Relaxed structures: Ge3Si13

The amount of P in Ge3Si13 was varied, by putting it in place of one Si atom (site 7 of 13) in cells of 32 and 16 atoms. In each cell the atoms and the lattice relaxed.

P substituting for Si (site 7 of 13) in Ge3Si13 (Cm), 3.85% P, relaxed in PBEsol (GPAW):
32
Lattice="-0.5932 3.8656 6.6819 0.5785 3.8944 -6.6999 -12.5956 -1.9159 0.0041" pbc="T T T"
Ge -1.252 3.893 -4.611
Ge -11.425 1.972 -4.358
Si -4.467 1.952 -3.765
Si -2.126 1.946 -3.543
Si -7.627 3.886 -2.92
Si -5.291 3.9 -2.726
Si -10.839 1.963 -2.053
Si -8.497 1.961 -1.871
Si -1.523 1.943 -1.269
Si -1.491 5.826 -1.275
Si -11.758 0.027 -1.083
Si -11.739 3.904 -1.088
Si -4.72 0.005 -0.431
Si -4.719 3.891 -0.437
Si -2.374 -0.009 -0.243
Si -2.369 3.897 -0.247
Si -7.85 1.953 0.391
P -7.888 5.829 0.402
Si -5.526 1.95 0.626
Si -5.578 5.829 0.612
Ge -11.08 -0.002 1.205
Ge -11.077 3.92 1.201
Si -8.7 0.024 1.458
Si -8.701 3.884 1.456
Ge -1.793 3.879 2.082
Ge -11.941 1.961 2.328
Si -5.023 1.945 2.929
Si -2.692 1.945 3.164
Si -8.213 3.901 3.773
Si -5.883 3.878 3.966
Si -11.414 1.955 4.655
Si -9.067 1.952 4.814

P substituting for Si (site 7 of 13) in Ge3Si13 (Cm), 7.69% P, relaxed in PBEsol (GPAW):
16
Lattice="0 3.8834 0 -0.5972 0 6.6586 12.5712 -1.9417 -0.0236" pbc="T T T"
P 4.718 0 0.407
Si 7.015 0 0.604
Ge 1.539 1.942 1.186
Si 3.912 1.942 1.432
Ge 10.781 1.942 2.069
Ge 0.655 0 2.324
Si 7.533 0 2.901
Si 9.869 0 3.112
Si 4.384 1.942 3.76
Si 6.706 1.942 3.94
Si 1.179 0 4.646
Si 3.523 0 4.791
Si 10.46 0 5.383
Si 0.242 1.942 5.572
Si 7.245 1.942 6.222
Si 9.596 1.942 6.408
